Crystal record: Au5Cu2 (C2/c)

The starting structure is a calculated one from the Alexandria database (agm003288350).

Method
We optimised the atoms and lattice with plane-wave r2SCAN in our DFT code, keeping the symmetry. For comparison we relaxed it with PBEsol (our DFT code) and the machine-learned potential PET-OMAD-S.

Computing times, on virtual CPUs of a shared AMD EPYC server
Method | k-points | One run
r2SCAN (our DFT code) | 8×8×5 | 2.1 min on 2 CPUs
r2SCAN (VASP) | 8×8×5 | not given
PBEsol (our DFT code) | 8×8×5 | 90 s on 2 CPUs
r2SCAN+SOC (our DFT code) | 8×8×5 | 95 s on 8 CPUs
HSE06 (our DFT code) | 8×8×5 | 77 s on 16 CPUs
PET-OMAD-S | n/a | under 1 s on 1 CPU
One run is the wall time to compute the 14-atom cell from scratch, at fixed geometry with those k-points, plus any analysis of its bands, orbitals and charges, which differs between methods.

The density of states is a broadened average over interpolated bands, and can be 20% or more from the value at the Fermi level itself.

Structure
The crystal is monoclinic (C2/c). Its primitive cell in fractional coordinates:
a, b, c = 6.841, 6.841, 7.332 Å; α, β, γ = 93.62°, 93.62°, 40.82°
Cu 0.8891 0.2572 0.6046
Cu 0.1109 0.7428 0.3954
Cu 0.7428 0.1109 0.8954
Cu 0.2572 0.8891 0.1046
Au 0.2926 0.7074 0.75
Au 0.7074 0.2926 0.25
Au 0.8132 0.4455 0.9571
Au 0.1868 0.5545 0.0429
Au 0.5545 0.1868 0.5429
Au 0.4455 0.8132 0.4571
Au 0.0438 0.3868 0.3218
Au 0.9562 0.6132 0.6782
Au 0.6132 0.9562 0.1782
Au 0.3868 0.0438 0.8218

Stability
At 0 K, PBEsol finds no imaginary vibration at the zone centre.

Properties
Formation energy (eV/atom): r2SCAN gives −0.011, PBEsol gives −0.008, PET-OMAD-S gives −0.013
Volume per atom (Å³): r2SCAN gives 15.98, PBEsol gives 15.55, PET-OMAD-S gives 15.51
Bulk modulus (GPa): PBEsol gives 169, PET-OMAD-S gives 160
Density of states within 0.4 eV of E_F (states/eV per atom): r2SCAN gives 0.29, PBEsol gives 0.31
Shear modulus (GPa): PBEsol gives 26, PET-OMAD-S gives 30

It has no band gap in r2SCAN. It has none in HSE06 either.